Computed properties of Ta4Co6RhCu (Cm)

This crystal was built from Ta4Co6AgCu (Cm; itself made from TaCo2 by substitution) by replacing Ag by Rh.

How was it computed?
We optimised the atoms and lattice with plane-wave PBEsol, keeping the symmetry. We then ran r2SCAN on the result. For comparison we relaxed it with the machine-learned potential PET-OMat-S.

Computing times, on virtual CPUs of a shared Intel Xeon (Granite Rapids) server
Method | k-points | One run
PBEsol | 7×7×4 | 1.8 min on 16 CPUs
r2SCAN | 7×7×4 | 5 min on 4 CPUs
PET-OMat-S | n/a | under 1 s on 1 CPU
One run is the wall time to compute the 12-atom cell from scratch, at fixed geometry with those k-points, plus any analysis of its bands, orbitals and charges, which differs between methods.

The density of states is a broadened average over interpolated bands, and can be 20% or more from the value at the Fermi level itself. The spins were started parallel, and another order may lie lower.

Where are the atoms?
The crystal is monoclinic (Cm). Its primitive cell in POSCAR format:
Ta4Co6RhCu
1.0
4.1846 -2.3807 0.0173
4.1846 2.3807 0.0173
0.0325 0 7.6638
Co Cu Rh Ta
6 1 1 4
Direct
0.8289 0.8289 0.246
0.3368 0.8314 0.2492
0.1762 0.6681 0.7576
0.8314 0.3368 0.2492
0.6681 0.1762 0.7576
0.9981 0.9981 0.0044
0.9877 0.9877 0.4968
0.1725 0.1725 0.744
0.332 0.332 0.4279
0.661 0.661 0.5621
0.3374 0.3374 0.0592
0.6698 0.6698 0.9459

What does the calculation predict?
Property | PBEsol | PET-OMat-S | r2SCAN
Formation energy (eV/atom) | −0.205 | −0.180 | n/a
Spin moment per atom (μB) | 0.18 | n/a | 0.72
Volume per atom (Å³) | 12.72 | 13.18 | n/a
Density of states within 0.4 eV of E_F (states/eV per atom) | 1.27 | n/a | 1.07

It has no band gap in PBEsol, and the states at the Fermi level are mainly Co d and Ta d.

What is known of its stability?
At 0 K, PET-OMat-S finds it unstable, with imaginary vibration at the zone centre (down to 65i cm⁻¹).